Relaxed structures: VPt4

In VPt4, every V atom was replaced by Cr, Nb, Hf or Ta. Each began in the structure of VPt4, and the atoms and the lattice relaxed within its symmetry.

VPt4 (I4/m), relaxed in HSEsol:
{"group": "I4/m", "cell": {"a": 6.13, "c": 3.802}, "sites": [["Pt", "8h", 0.1014, 0.7061, 0.5], ["V", "2a", 0, 0, 0]]}

VPt4 (I4/m), relaxed in HSE06:
{"group": "I4/m", "cell": {"a": 6.181, "c": 3.825}, "sites": [["Pt", "8h", 0.1011, 0.7064, 0.5], ["V", "2a", 0, 0, 0]]}

CrPt4 (I4/m), spin-polarized, not the ground state, relaxed in HSEsol:
{"group": "I4/m", "cell": {"a": 6.144, "c": 3.906}, "sites": [["Cr", "2a", 0, 0, 0], ["Pt", "8h", 0.1071, 0.6961, 0.5]]}

NbPt4 (I4/m), relaxed in HSEsol:
{"group": "I4/m", "cell": {"a": 6.239, "c": 3.884}, "sites": [["Nb", "2a", 0, 0, 0], ["Pt", "8h", 0.1014, 0.7034, 0.5]]}

HfPt4 (I4/m), relaxed in PBEsol:
{"group": "I4/m", "cell": {"a": 6.299, "c": 3.992}, "sites": [["Hf", "2a", 0, 0, 0], ["Pt", "8h", 0.0984, 0.698, 0.5]]}

HfPt4 (I4/m), relaxed in HSEsol:
{"group": "I4/m", "cell": {"a": 6.284, "c": 3.971}, "sites": [["Hf", "2a", 0, 0, 0], ["Pt", "8h", 0.0987, 0.698, 0.5]]}

HfPt4 (I4/m), relaxed in HSE06:
{"group": "I4/m", "cell": {"a": 6.335, "c": 4.002}, "sites": [["Hf", "2a", 0, 0, 0], ["Pt", "8h", 0.0989, 0.698, 0.5]]}

TaPt4 (I4/m), relaxed in HSEsol:
{"group": "I4/m", "cell": {"a": 6.242, "c": 3.885}, "sites": [["Pt", "8h", 0.1016, 0.7034, 0.5], ["Ta", "2a", 0, 0, 0]]}

HfPt4 (I4/m), held on the lattice of VPt4, relaxed in r2SCAN:
{"group": "I4/m", "cell": {"a": 6.186, "c": 3.859}, "sites": [["Hf", "2a", 0, 0, 0], ["Pt", "8h", 0.0988, 0.6984, 0.5]]}

HfPt4 (I4/m), held on the lattice of VPt4, relaxed in PBEsol:
{"group": "I4/m", "cell": {"a": 6.146, "c": 3.846}, "sites": [["Hf", "2a", 0, 0, 0], ["Pt", "8h", 0.0986, 0.6985, 0.5]]}

HfPt4 (I4/m), held on the lattice of VPt4, relaxed in HSEsol:
{"group": "I4/m", "cell": {"a": 6.13, "c": 3.802}, "sites": [["Hf", "2a", 0, 0, 0], ["Pt", "8h", 0.0985, 0.6986, 0.5]]}

HfPt4 (I4/m), held on the lattice of VPt4, relaxed in HSE06:
{"group": "I4/m", "cell": {"a": 6.181, "c": 3.825}, "sites": [["Hf", "2a", 0, 0, 0], ["Pt", "8h", 0.0986, 0.6985, 0.5]]}
